Relaxed structures: InGa6P5As2

One point defect at a time was put into InGa6P5As2: P vacancy (site 5 of 5); Ga vacancy (site 3 of 6). The perfect cell has 42 atoms. Its lattice was held, and the atoms relaxed.

InGa6P5As2 (R3m), relaxed in r2SCAN+D3(BJ)-ATM:
{"group": "R3m", "cell": {"a": 3.922, "c": 67.632}, "sites": [["As", "3a", 0, 0, 0.1049], ["As", "3a", 0, 0, 0.5394], ["Ga", "3a", 0, 0, 0.0005], ["Ga", "3a", 0, 0, 0.141], ["Ga", "3a", 0, 0, 0.2878], ["Ga", "3a", 0, 0, 0.4257], ["Ga", "3a", 0, 0, 0.5753], ["Ga", "3a", 0, 0, 0.7131], ["In", "3a", 0, 0, 0.8562], ["P", "3a", 0, 0, 0.253], ["P", "3a", 0, 0, 0.3909], ["P", "3a", 0, 0, 0.6783], ["P", "3a", 0, 0, 0.8187], ["P", "3a", 0, 0, 0.9657]]}

A neutral P vacancy (site 5 of 5) in InGa6P5As2 (R3m), 42-atom cell, spin-polarized, relaxed in r2SCAN:
41
Lattice="0 6.8193 0 -5.9057 3.4096 0 0 -2.2731 22.6272" pbc="T T T"
Ga -5.854 3.441 0.148
Ga -2.02 3.441 0.148
Ga -3.937 6.791 0.13
P -1.968 1.139 0.809
P -0.001 4.549 0.809
Ga -3.937 4.537 2.794
Ga -1.969 1.132 3.151
Ga 0.001 4.542 3.151
P -3.937 2.31 3.818
P -5.868 5.657 3.815
P -2.006 5.657 3.815
Ga -3.937 2.306 6.192
Ga -5.875 5.663 6.189
Ga -1.999 5.663 6.189
As -0.018 -0.012 7.06
As -1.951 3.398 7.06
As -3.937 6.837 7.06
Ga -0.006 -0.003 9.528
Ga -1.963 3.406 9.528
Ga -3.937 6.824 9.528
P -1.969 1.136 10.309
P -3.937 4.545 10.292
P -5.905 7.956 10.309
In -1.972 1.138 12.872
In -3.937 4.542 12.858
In -5.903 7.957 12.872
As -3.937 2.276 14.014
As -5.903 5.681 14.001
As -1.971 5.681 14.001
Ga -5.905 5.682 16.449
Ga -1.969 5.682 16.449
Ga -3.937 2.275 16.467
P -0.008 0.004 17.225
P -1.961 3.414 17.225
P -3.937 6.813 17.224
Ga -0.008 0.003 19.608
Ga -1.96 3.413 19.608
Ga -3.937 6.817 19.606
P -1.994 1.152 20.391
P -3.937 4.519 20.381
P -5.88 7.972 20.391

A neutral P vacancy (site 5 of 5) in InGa6P5As2 (R3m), 42-atom cell, spin-polarized, relaxed in PBEsol (doubtful):
41
Lattice="0 6.8021 0 -5.8908 3.401 0 0 -2.2674 22.5638" pbc="T T T"
Ga -5.795 3.456 0.19
Ga -2.059 3.456 0.19
Ga -3.927 6.702 0.187
P -1.961 1.135 0.798
P -0.003 4.536 0.798
Ga -3.927 4.532 2.697
Ga -1.964 1.132 3.132
Ga 0 4.533 3.132
P -3.927 2.321 3.779
P -5.842 5.638 3.778
P -2.012 5.638 3.778
Ga -3.927 2.309 6.145
Ga -5.853 5.644 6.144
Ga -2.002 5.644 6.144
As -0.024 -0.015 7.023
As -1.94 3.386 7.023
As -3.927 6.826 7.023
Ga -0.007 -0.004 9.485
Ga -1.956 3.397 9.485
Ga -3.927 6.809 9.485
P -3.927 4.534 10.248
P -1.965 1.134 10.272
P -5.89 7.936 10.272
In -1.968 1.137 12.819
In -3.927 4.529 12.799
In -5.886 7.939 12.819
As -3.927 2.272 13.986
As -5.886 5.666 13.966
As -1.968 5.666 13.966
Ga -5.889 5.669 16.424
Ga -1.965 5.669 16.424
Ga -3.927 2.27 16.452
P -0.01 0.006 17.197
P -1.953 3.407 17.197
P -3.927 6.794 17.196
Ga -0.008 0.006 19.586
Ga -1.955 3.407 19.586
Ga -3.927 6.796 19.584
P -1.993 1.152 20.361
P -3.927 4.503 20.358
P -5.861 7.955 20.361

A neutral P vacancy (site 5 of 5) in InGa6P5As2 (R3m), 42-atom cell, spin-polarized, relaxed in r2SCAN+D3(BJ)-ATM:
41
Lattice="0 6.794 0 -5.8837 3.397 0 0 -2.2647 22.544" pbc="T T T"
Ga -5.711 3.531 0.267
Ga -2.134 3.531 0.267
P -1.925 1.176 0.817
P -0.036 4.573 0.817
Ga -3.922 4.327 2.692
Ga -1.973 1.025 3.15
Ga -5.872 7.819 3.15
P -3.922 2.19 3.829
P -5.826 5.518 3.766
P -2.019 5.518 3.766
Ga -5.846 5.568 6.138
Ga -1.999 5.568 6.138
Ga -3.922 2.231 6.187
As -0.028 -0.078 7.025
As -1.933 3.319 7.025
As -3.922 6.741 7.029
Ga -0.011 -0.045 9.486
Ga -1.951 3.352 9.486
Ga -3.922 6.755 9.487
P -3.922 4.488 10.245
P -1.964 1.094 10.27
P -5.881 7.888 10.27
In -1.966 1.133 12.825
In -3.922 4.524 12.8
In -5.879 7.927 12.825
As -3.922 2.276 13.971
As -5.879 5.659 13.954
As -1.966 5.659 13.954
Ga -3.922 2.315 16.415
Ga -0.003 2.298 16.394
Ga -1.958 5.695 16.394
P -3.922 6.838 17.147
P -0.015 0.042 17.184
P -1.946 3.439 17.184
Ga -3.922 6.904 19.507
Ga -0.05 0.054 19.567
Ga -1.911 3.451 19.567
P -3.922 4.582 20.215
P -2.004 1.214 20.385
P -5.841 8.008 20.385
Ga -3.922 4.947 22.481

A neutral Ga vacancy (site 3 of 6) in InGa6P5As2 (R3m), 42-atom cell, spin-polarized, relaxed in r2SCAN:
41
Lattice="0 6.8193 0 -5.9057 3.4096 0 0 -2.2731 22.6272" pbc="T T T"
P -1.968 1.137 0.732
P -3.938 4.547 0.732
P 0 4.545 0.726
Ga -1.967 1.137 3.112
Ga -3.938 4.547 3.112
Ga 0 4.544 3.108
P -3.938 2.273 3.86
P 0 2.273 3.869
P -1.968 5.682 3.86
Ga -3.938 2.272 6.233
Ga 0 2.273 6.248
Ga -1.968 5.682 6.233
As 0 -0.007 7.087
As -1.975 3.412 7.086
As -3.931 6.822 7.086
Ga 0 0.007 9.555
Ga -1.962 3.405 9.554
Ga -3.943 6.814 9.554
P -1.964 1.139 10.311
P -3.942 4.548 10.311
P 0 4.539 10.31
In -1.573 1.37 12.885
In 0 4.086 12.884
In -4.333 4.779 12.885
As -3.939 2.275 13.794
As -1.967 5.685 13.794
As 0 2.272 16.137
Ga -3.937 2.273 16.223
Ga -1.968 5.682 16.223
P 0 0.031 17.099
P -1.94 3.394 17.097
P -3.965 6.804 17.097
Ga 0 0.014 19.478
Ga -1.956 3.403 19.477
Ga -3.95 6.812 19.477
P -1.975 1.133 20.224
P -3.93 4.543 20.224
P 0 4.554 20.224
Ga 0 -2.271 22.606
Ga -1.971 1.136 22.605
Ga -3.934 4.545 22.605

A neutral Ga vacancy (site 3 of 6) in InGa6P5As2 (R3m), 42-atom cell, spin-polarized, relaxed in PBEsol:
41
Lattice="0 6.8021 0 -5.8908 3.401 0 0 -2.2674 22.5638" pbc="T T T"
P -1.963 1.135 0.727
P -3.928 4.536 0.727
P 0 4.534 0.719
Ga -1.962 1.134 3.103
Ga -3.929 4.535 3.103
Ga 0 4.532 3.098
P -3.928 2.267 3.85
P 0 2.267 3.862
P -1.963 5.668 3.85
Ga -3.928 2.266 6.219
Ga 0 2.267 6.237
Ga -1.963 5.667 6.219
As 0 -0.008 7.08
As -1.971 3.404 7.08
As -3.92 6.805 7.08
Ga 0 0.007 9.546
Ga -1.957 3.396 9.546
Ga -3.934 6.797 9.546
P -1.958 1.136 10.303
P -3.933 4.537 10.303
P 0 4.526 10.303
In -1.555 1.37 12.866
In 0 4.065 12.867
In -4.335 4.771 12.866
As -3.925 2.269 13.744
As -1.965 5.67 13.744
As 0 2.268 16.036
Ga -3.927 2.268 16.173
Ga -1.964 5.669 16.173
P 0 0.039 17.034
P -1.931 3.383 17.034
P -3.96 6.784 17.034
Ga 0 0.019 19.41
Ga -1.948 3.392 19.409
Ga -3.943 6.793 19.409
P -1.973 1.129 20.158
P -3.918 4.53 20.158
P 0 4.545 20.158
Ga 0 -2.264 22.536
Ga -1.967 1.133 22.536
Ga -3.924 4.534 22.536

A neutral Ga vacancy (site 3 of 6) in InGa6P5As2 (R3m), 42-atom cell, spin-polarized, relaxed in r2SCAN+D3(BJ)-ATM:
41
Lattice="0 6.794 0 -5.8837 3.397 0 0 -2.2647 22.544" pbc="T T T"
P -1.961 1.133 0.728
P -3.923 4.53 0.728
P 0 4.528 0.721
Ga -1.96 1.133 3.1
Ga -3.924 4.53 3.1
Ga 0 4.527 3.096
P -3.923 2.264 3.846
P -1.961 5.661 3.846
P 0 2.265 3.855
Ga -3.923 2.265 6.211
Ga 0 2.265 6.226
Ga -1.96 5.662 6.211
As 0 -0.006 7.065
As -1.968 3.4 7.063
As -3.916 6.797 7.063
Ga 0 0.007 9.524
Ga -1.955 3.393 9.521
Ga -3.929 6.79 9.521
P -1.957 1.135 10.278
P -3.927 4.532 10.278
P 0 4.522 10.277
In -1.57 1.372 12.843
In 0 4.062 12.84
In -4.314 4.769 12.843
As -3.931 2.27 13.743
As -1.953 5.667 13.743
As 0 2.26 16.071
Ga -3.923 2.262 16.167
Ga -1.961 5.659 16.167
P 0 0.028 17.032
P -1.933 3.382 17.029
P -3.95 6.779 17.029
Ga 0 0.013 19.403
Ga -1.949 3.39 19.401
Ga -3.935 6.787 19.401
P -1.968 1.129 20.145
P -3.916 4.526 20.145
P 0 4.536 20.147
Ga -1.964 1.131 22.52
Ga -3.92 4.528 22.52
Ga 0 4.531 22.521
